Relaxed structures from a DFT study of N on P's site in BP (F-43m); neutral

They can include metastable forms, forms that only their symmetry keeps from distorting, and reference structures, such as a clean host or a free molecule. Many lattices were held, and may come from another functional.

A supercell with the defect (32 B, 1 N and 31 P atoms), relaxed in r2SCAN:
64
Lattice="0 9.0641 0 -9.0641 0 0 0 0 9.0641" pbc="T T T"
B -8.921 0.144 0.141
B -6.939 2.125 0.141
N -7.933 1.132 1.134
P -3.4 1.132 1.134
P -5.704 3.36 1.149
P -1.096 3.36 1.12
P -7.932 5.664 1.134
P -3.4 5.664 1.134
P -5.704 7.968 1.12
P -1.096 7.968 1.149
B -6.939 0.144 2.123
B -8.921 2.125 2.123
B -4.53 2.27 2.268
B -6.794 4.534 2.268
B -2.246 4.514 2.268
B -4.55 6.818 2.268
B -0.002 6.798 2.268
B -2.266 9.062 2.268
P -5.704 1.146 3.362
P -1.096 1.117 3.362
P -7.918 3.36 3.362
P -3.396 3.397 3.399
P -5.668 5.668 3.399
P -1.133 5.66 3.399
P -3.404 7.931 3.399
P -7.947 7.968 3.362
B -6.794 2.27 4.532
B -2.246 2.271 4.512
B -4.53 4.534 4.532
B -0.002 4.514 4.512
B -6.794 6.818 4.512
B -2.266 6.798 4.532
B -4.55 9.062 4.512
B -0.002 9.062 4.532
P -7.932 1.132 5.666
P -3.4 1.132 5.666
P -5.668 3.397 5.67
P -1.133 3.397 5.662
P -7.932 5.664 5.666
P -3.4 5.664 5.666
P -5.668 7.931 5.662
P -1.133 7.931 5.67
B -4.55 2.271 6.816
B -0.002 2.27 6.796
B -6.794 4.514 6.816
B -2.266 4.534 6.796
B -4.53 6.798 6.796
B -0.002 6.818 6.816
B -6.794 9.062 6.796
B -2.246 9.062 6.816
P -3.404 3.397 7.934
P -5.668 5.66 7.934
P -1.133 5.668 7.934
P -3.396 7.931 7.934
P -5.704 1.117 7.97
P -1.096 1.146 7.97
P -7.947 3.36 7.97
P -7.918 7.968 7.97
B -2.266 2.27 9.06
B -4.55 4.514 9.06
B -0.002 4.534 9.06
B -6.794 6.798 9.06
B -2.246 6.818 9.06
B -4.53 9.062 9.06

A supercell with the defect (108 B, 1 N and 107 P atoms), relaxed in r2SCAN:
216
Lattice="0 13.5962 0 -13.5962 0 0 0 0 13.5962" pbc="T T T"
B -4.529 0.002 0.001
B -6.801 2.265 0.001
B -9.092 4.504 0.001
B -4.53 4.53 0
B -11.332 6.796 0.001
B -6.805 6.792 0
B -2.263 6.797 0
B -13.594 9.067 0.001
B -9.066 9.066 0
B -4.525 9.071 0
B -6.799 11.333 0
B -2.237 11.359 0.001
B -13.449 0.147 0.147
B -11.477 2.119 0.147
N -12.464 1.132 1.134
P -7.936 1.133 1.133
P -3.394 1.133 1.133
P -10.241 3.355 1.148
P -5.665 3.397 1.133
P -1.09 3.355 1.118
P -12.463 5.66 1.133
P -7.946 5.65 1.135
P -3.384 5.65 1.131
P -10.199 7.931 1.133
P -5.665 7.931 1.133
P -1.132 7.931 1.133
P -12.463 10.202 1.133
P -7.946 10.212 1.131
P -3.384 10.212 1.135
P -10.241 12.507 1.118
P -5.665 12.464 1.133
P -1.09 12.506 1.148
B -11.477 0.147 2.119
B -13.449 2.119 2.119
B -6.801 0.002 2.264
B -9.066 2.269 2.269
B -4.529 2.265 2.264
B -11.327 4.53 2.269
B -6.799 4.53 2.266
B -2.237 4.504 2.265
B -13.594 6.796 2.264
B -9.066 6.797 2.266
B -4.525 6.791 2.265
B -11.332 9.067 2.264
B -6.805 9.071 2.265
B -2.263 9.066 2.266
B -4.53 11.333 2.266
B -0.003 11.333 2.269
B -9.093 11.359 2.265
B -2.263 13.593 2.269
P -10.241 1.148 3.356
P -5.665 1.133 3.398
P -1.09 1.118 3.356
P -12.448 3.355 3.356
P -7.932 3.399 3.399
P -3.39 3.394 3.394
P -10.197 5.664 3.399
P -5.664 5.663 3.397
P -1.128 5.656 3.394
P -12.463 7.931 3.398
P -7.933 7.932 3.397
P -3.397 7.93 3.397
P -10.202 10.206 3.394
P -5.667 10.199 3.397
P -1.133 10.198 3.399
P -12.478 12.506 3.356
P -7.94 12.468 3.394
P -3.398 12.463 3.399
B -9.093 0.001 4.503
B -4.53 0 4.529
B -11.327 2.269 4.529
B -6.799 2.266 4.529
B -2.237 2.265 4.503
B -9.063 4.533 4.532
B -4.528 4.529 4.528
B 0.001 4.504 4.503
B -11.33 6.797 4.529
B -6.798 6.799 4.531
B -2.262 6.794 4.528
B -9.067 9.069 4.529
B -4.532 9.064 4.531
B 0 9.066 4.529
B -6.802 11.334 4.528
B -2.266 11.33 4.532
B -11.331 11.359 4.503
B -0.003 13.593 4.529
P -12.463 1.133 5.66
P -7.946 1.135 5.65
P -3.384 1.131 5.651
P -10.197 3.399 5.664
P -5.664 3.397 5.663
P -1.128 3.394 5.656
P -12.461 5.65 5.65
P -7.931 5.665 5.665
P -3.398 5.663 5.664
P -10.199 7.932 5.663
P -5.665 7.931 5.665
P -1.131 7.93 5.663
P -12.466 10.212 5.651
P -7.933 10.199 5.664
P -3.399 10.197 5.665
P -10.202 12.468 5.656
P -5.667 12.465 5.663
P -1.133 12.463 5.664
B -11.332 0.002 6.795
B -6.805 0.001 6.791
B -2.263 0 6.796
B -13.594 2.265 6.795
B -9.066 2.266 6.796
B -4.525 2.266 6.791
B -11.33 4.53 6.796
B -6.798 4.531 6.798
B -2.262 4.529 6.794
B -9.065 6.799 6.798
B -4.531 6.798 6.797
B 0.001 6.791 6.791
B -11.33 9.071 6.791
B -6.799 9.065 6.797
B -2.265 9.064 6.798
B -9.067 11.334 6.794
B -4.532 11.332 6.798
B 0 11.333 6.796
P -10.199 1.133 7.931
P -5.665 1.133 7.931
P -1.132 1.133 7.931
P -12.463 3.397 7.931
P -7.933 3.397 7.933
P -3.397 3.397 7.93
P -10.199 5.663 7.933
P -5.665 5.664 7.931
P -1.131 5.663 7.93
P -12.463 7.931 7.931
P -7.932 7.931 7.931
P -3.399 7.931 7.931
P -10.199 10.199 7.93
P -5.665 10.198 7.931
P -1.131 10.199 7.933
P -12.463 12.464 7.931
P -7.933 12.465 7.93
P -3.397 12.465 7.933
B -13.594 0.002 9.067
B -9.066 0 9.065
B -4.525 0.001 9.071
B -11.332 2.265 9.067
B -6.805 2.266 9.071
B -2.263 2.266 9.065
B -9.067 4.529 9.068
B -4.532 4.531 9.064
B 0 4.53 9.065
B -11.331 6.792 9.071
B -6.799 6.798 9.065
B -2.265 6.799 9.064
B -9.065 9.064 9.064
B -4.531 9.065 9.065
B 0.001 9.071 9.071
B -11.33 11.333 9.065
B -6.798 11.332 9.064
B -2.262 11.334 9.068
P -12.463 1.133 10.202
P -7.946 1.131 10.212
P -3.384 1.135 10.212
P -10.202 3.394 10.206
P -5.667 3.397 10.199
P -1.133 3.399 10.198
P -12.466 5.65 10.212
P -7.933 5.663 10.199
P -3.399 5.665 10.197
P -10.199 7.93 10.199
P -5.665 7.931 10.198
P -1.131 7.932 10.199
P -12.461 10.212 10.212
P -7.931 10.197 10.197
P -3.398 10.199 10.199
P -10.197 12.463 10.198
P -5.664 12.465 10.199
P -1.128 12.468 10.207
B -6.799 0 11.332
B -4.53 2.266 11.332
B -0.003 2.269 11.332
B -6.802 4.529 11.333
B -2.266 4.533 11.33
B -9.067 6.794 11.333
B -4.532 6.799 11.331
B 0 6.797 11.332
B -11.33 9.066 11.332
B -6.798 9.064 11.331
B -2.262 9.069 11.333
B -9.063 11.33 11.33
B -4.528 11.334 11.333
B -11.327 13.594 11.332
B -2.237 0.001 11.359
B -9.092 2.265 11.358
B -11.331 4.504 11.358
B 0.001 11.359 11.359
P -10.241 1.118 12.507
P -5.665 1.133 12.465
P -1.089 1.148 12.507
P -12.478 3.355 12.507
P -7.94 3.394 12.468
P -3.398 3.399 12.463
P -10.202 5.656 12.468
P -5.667 5.663 12.465
P -1.133 5.664 12.463
P -12.463 7.931 12.465
P -7.933 7.93 12.465
P -3.397 7.932 12.465
P -10.197 10.198 12.463
P -5.664 10.199 12.465
P -1.128 10.206 12.468
P -12.448 12.507 12.507
P -7.932 12.463 12.463
P -3.39 12.468 12.468
B -2.263 2.269 13.593
B -0.003 4.53 13.593
B -11.327 11.333 13.593
B -9.066 13.594 13.593

A supercell with the defect (32 B, 1 N and 31 P atoms), relaxed in HSE06 with r2SCAN's correction to the forces for the k-mesh:
64
Lattice="0 9.0329 0 -9.0329 0 0 0 0 9.0329" pbc="T T T"
B -8.883 0.15 0.147
B -6.923 2.11 0.148
N -7.905 1.128 1.13
P -3.389 1.128 1.13
P -5.686 3.346 1.144
P -1.091 3.346 1.117
P -7.905 5.644 1.13
P -3.389 5.644 1.13
P -5.686 7.942 1.117
P -1.091 7.942 1.144
B -6.922 0.15 2.108
B -8.883 2.111 2.108
B -4.514 2.263 2.26
B -6.77 4.519 2.26
B -2.237 4.498 2.259
B -4.535 6.796 2.259
B -0.002 6.775 2.26
B -2.258 9.031 2.26
P -5.686 1.142 3.349
P -1.091 1.114 3.349
P -7.891 3.346 3.349
P -7.919 7.942 3.349
P -3.385 3.385 3.387
P -5.648 5.648 3.387
P -1.129 5.64 3.387
P -3.393 7.904 3.387
B -6.77 2.262 4.516
B -2.237 2.262 4.495
B -4.514 4.519 4.516
B -0.001 4.498 4.495
B -6.771 6.796 4.495
B -2.258 6.775 4.516
B -4.535 9.032 4.495
B -0.002 9.031 4.516
P -7.905 1.128 5.647
P -3.389 1.128 5.647
P -1.129 3.385 5.643
P -7.905 5.644 5.647
P -3.389 5.644 5.647
P -5.648 7.904 5.643
P -5.648 3.385 5.651
P -1.129 7.904 5.651
B -4.535 2.262 6.793
B -0.001 2.263 6.772
B -6.771 4.498 6.793
B -2.258 4.519 6.772
B -4.514 6.775 6.772
B -0.001 6.796 6.793
B -6.77 9.031 6.772
B -2.237 9.032 6.793
P -5.687 1.114 7.945
P -1.091 1.142 7.945
P -7.919 3.346 7.945
P -3.393 3.385 7.906
P -5.648 5.64 7.906
P -1.129 5.648 7.907
P -7.891 7.942 7.945
P -3.385 7.904 7.907
B -2.258 2.262 9.029
B -4.535 4.498 9.029
B -0.001 4.519 9.029
B -6.77 6.775 9.029
B -2.237 6.796 9.029
B -4.514 9.031 9.029

A supercell with the defect (32 B, 1 N and 31 P atoms), relaxed in PBEsol with r2SCAN's correction to the forces for the k-mesh:
64
Lattice="0 9.0421 0 -9.0421 0 0 0 0 9.0421" pbc="T T T"
B -8.889 0.153 0.149
B -6.932 2.11 0.151
N -7.914 1.128 1.132
P -3.392 1.129 1.132
P -5.693 3.349 1.144
P -1.091 3.349 1.119
P -7.913 5.65 1.132
P -3.392 5.65 1.132
P -5.693 7.951 1.119
P -1.091 7.951 1.144
B -6.931 0.153 2.108
B -8.889 2.111 2.108
B -4.519 2.265 2.262
B -6.777 4.523 2.262
B -2.239 4.502 2.262
B -4.54 6.803 2.262
B -0.001 6.782 2.262
B -2.26 9.041 2.262
P -5.693 1.142 3.351
P -1.091 1.117 3.352
P -7.901 3.349 3.351
P -3.388 3.388 3.391
P -1.13 5.646 3.391
P -5.654 5.654 3.391
P -3.396 7.912 3.391
P -7.925 7.951 3.352
B -6.778 2.265 4.521
B -2.239 2.264 4.499
B -4.519 4.523 4.52
B -0.001 4.502 4.499
B -6.778 6.803 4.499
B -2.26 6.782 4.52
B -4.54 9.041 4.499
B -0.001 9.041 4.521
P -1.13 3.388 5.649
P -5.654 7.912 5.649
P -7.913 1.129 5.653
P -3.392 1.129 5.653
P -5.654 3.388 5.656
P -7.913 5.65 5.653
P -3.392 5.65 5.653
P -1.13 7.912 5.657
B -4.54 2.264 6.801
B -0.001 2.265 6.779
B -6.778 4.502 6.801
B -2.26 4.523 6.78
B -4.519 6.782 6.78
B -0.001 6.803 6.801
B -6.777 9.041 6.779
B -2.239 9.041 6.801
P -3.396 3.388 7.914
P -5.654 5.646 7.914
P -1.13 5.654 7.915
P -3.388 7.912 7.915
P -5.693 1.116 7.954
P -1.091 1.142 7.954
P -7.926 3.349 7.954
P -7.901 7.951 7.954
B -2.26 2.265 9.038
B -4.54 4.502 9.039
B -0.001 4.523 9.038
B -6.778 6.782 9.038
B -2.239 6.803 9.038
B -4.519 9.041 9.038
